Relaxed structures: CsLiTiF6

Films of CsLiTiF6 with (11-20) faces were cut to different thicknesses. Each has the bulk's composition, and bare surfaces. The in-plane lattice was held at the bulk's, and all atoms relaxed.

CsLiTiF6 (P312), relaxed in HSE06 (VASP):
{"group": "P312", "cell": {"a": 5.309, "c": 6.465}, "sites": [["Cs", "1a", 0, 0, 0], ["F", "6l", 0.4034, 0.025, 0.3329], ["Li", "1d", "1/3", "2/3", 0.5], ["Ti", "1f", "2/3", "1/3", 0.5]]}

CsLiTiF6 (P312), relaxed in PBEsol (Quantum ESPRESSO):
{"group": "P312", "cell": {"a": 5.288, "c": 6.371}, "sites": [["Cs", "1a", 0, 0, 0], ["F", "6l", 0.4025, 0.0236, 0.3299], ["Li", "1d", "1/3", "2/3", 0.5], ["Ti", "1f", "2/3", "1/3", 0.5]]}

The (11-20) surface of CsLiTiF6 (P312), 5.3 Å film, relaxed in HSE06 (VASP):
18
Lattice="6.4632 0 0 0 9.1976 0 0 0 17.8842" pbc="T T F"
F 2.388 8.008 5.866
F 3.13 6.083 7.573
Ti 2.349 7.786 7.623
Cs 0.386 4.043 7.7
F 0.655 7.072 7.715
F 3.99 8.711 7.929
F 1.623 0.315 8.034
F 4.02 2.819 8.314
Li 3.246 1.151 8.447
Li 3.217 5.749 9.437
F 2.444 7.418 9.57
F 4.84 4.913 9.85
F 2.473 4.112 9.956
F 5.808 2.474 10.169
Cs 6.077 8.642 10.184
F 3.333 1.484 10.311
Ti 4.115 3.187 10.262
F 4.075 3.409 12.019

The (11-20) surface of CsLiTiF6 (P312), 5.3 Å film, relaxed in PBEsol (Quantum ESPRESSO):
18
Lattice="6.3719 0 0 0 9.1589 0 0 0 17.8842" pbc="T T F"
F 2.293 7.956 5.888
F 3.029 6.029 7.593
Ti 2.273 7.746 7.648
Cs 0.411 4.068 7.754
F 0.57 7.051 7.771
F 3.928 8.658 7.921
F 1.56 0.322 8.058
F 3.98 2.816 8.287
Li 3.2 1.148 8.428
Li 3.172 5.728 9.456
F 2.392 7.396 9.597
F 4.811 4.901 9.827
F 2.444 4.079 9.963
F 5.802 2.471 10.113
Cs 5.961 8.647 10.13
Ti 4.099 3.167 10.236
F 3.343 1.45 10.291
F 4.079 3.377 11.996

The (11-20) surface of CsLiTiF6 (P312), 5.3 Å film, relaxed in r2SCAN (VASP):
18
Lattice="6.4842 0 0 0 9.0672 0 0 0 17.8842" pbc="T T F"
F 2.291 7.886 5.881
F 3.042 5.953 7.604
Cs 0.482 3.939 7.711
Ti 2.291 7.681 7.652
F 0.582 6.982 7.783
F 3.968 8.574 7.893
F 1.602 0.362 8.064
F 4.051 2.81 8.284
Li 3.266 1.148 8.422
Li 3.218 5.682 9.462
F 2.433 7.343 9.601
F 4.882 4.896 9.821
F 2.516 4.041 9.992
F 5.903 2.449 10.101
Ti 4.193 3.148 10.232
Cs 6.002 8.473 10.173
F 3.443 1.419 10.281
F 4.194 3.352 12.003

The (11-20) surface of CsLiTiF6 (P312), 10.6 Å film, relaxed in HSE06 (VASP):
36
Lattice="6.4632 0 0 0 9.1976 0 0 0 23.1653" pbc="T T F"
F 3.214 7.138 5.898
F 2.209 2.883 6.733
Cs 0.054 4.33 7.165
Ti 3.359 7.83 7.5
F 1.906 8.96 7.473
F 4.314 0.193 7.618
Li 2.907 1.661 7.682
F 4.876 6.958 8.049
F 2.438 6.865 8.765
F 4.409 2.9 8.866
F 2.369 1.634 9.605
F 2.105 4.265 9.808
Cs 0.013 8.97 10.036
Ti 3.361 3.011 10.379
Li 3.007 5.927 10.37
F 4.302 4.544 10.92
F 4.039 7.434 11.151
F 4.577 1.875 11.298
F 1.887 6.474 11.867
F 2.425 2.835 12.015
F 2.161 9.143 12.245
Li 3.456 1.328 12.796
Ti 3.102 7.609 12.787
Cs 6.45 4.372 13.129
F 4.358 8.864 13.357
F 4.094 6.232 13.561
F 2.054 7.499 14.3
F 4.025 2.266 14.4
F 1.587 2.36 15.116
F 2.15 4.791 15.547
Li 3.556 6.26 15.483
Ti 3.104 3.231 15.666
F 4.558 4.361 15.692
Cs 6.409 8.928 16
F 4.254 7.482 16.432
F 3.25 2.539 17.267

The (11-20) surface of CsLiTiF6 (P312), 10.6 Å film, relaxed in PBEsol (Quantum ESPRESSO):
36
Lattice="6.3719 0 0 0 9.1589 0 0 0 23.1653" pbc="T T F"
F 3.182 7.094 5.98
F 2.126 2.891 6.822
Cs 0.088 4.363 7.351
F 1.853 8.957 7.531
Ti 3.279 7.792 7.582
F 4.275 0.169 7.688
Li 2.861 1.653 7.726
F 4.746 6.898 8.227
F 2.275 6.829 8.796
F 4.343 2.854 8.859
F 2.307 1.614 9.66
F 2.055 4.246 9.831
Cs 0.003 8.919 10.066
Ti 3.322 2.995 10.393
Li 2.969 5.91 10.361
F 4.284 4.532 10.894
F 3.962 7.431 11.118
F 4.545 1.865 11.307
F 1.827 6.444 11.859
F 2.41 2.851 12.047
F 2.088 9.111 12.272
Li 3.403 1.331 12.804
Ti 3.05 7.574 12.773
Cs 6.369 4.339 13.1
F 4.317 8.825 13.334
F 4.065 6.193 13.506
F 2.029 7.433 14.306
F 4.096 2.25 14.369
F 1.626 2.318 14.938
Li 3.511 6.232 15.439
F 2.097 4.748 15.477
Ti 3.093 3.212 15.583
F 4.519 4.377 15.635
Cs 6.283 8.942 15.814
F 4.246 7.471 16.344
F 3.189 2.514 17.185

The (11-20) surface of CsLiTiF6 (P312), 10.6 Å film, relaxed in r2SCAN (VASP):
36
Lattice="6.4842 0 0 0 9.0672 0 0 0 23.1653" pbc="T T F"
F 3.231 7.008 5.99
F 2.29 2.924 6.887
Cs 0.102 4.327 7.374
F 1.92 8.916 7.528
Ti 3.311 7.705 7.602
F 4.358 0.15 7.705
Li 3.006 1.658 7.766
F 4.742 6.769 8.288
F 2.246 6.753 8.786
F 4.451 2.785 8.891
F 2.42 1.55 9.701
F 2.106 4.179 9.847
Cs 0.003 8.817 10.076
Li 2.988 5.855 10.326
Ti 3.411 2.962 10.421
F 4.353 4.533 10.862
F 3.966 7.386 11.072
F 4.651 1.862 11.365
F 1.833 6.395 11.8
F 2.518 2.853 12.094
F 2.131 0 12.303
Ti 3.073 7.495 12.744
Li 3.496 1.322 12.84
Cs 6.482 4.284 13.09
F 4.378 8.713 13.318
F 4.064 6.084 13.464
F 2.033 7.318 14.274
F 4.238 2.219 14.38
F 1.743 2.235 14.877
Li 3.478 6.191 15.399
F 2.126 4.683 15.461
Ti 3.173 3.172 15.563
F 4.564 4.383 15.637
Cs 6.382 8.86 15.791
F 4.194 7.458 16.279
F 3.254 2.474 17.176
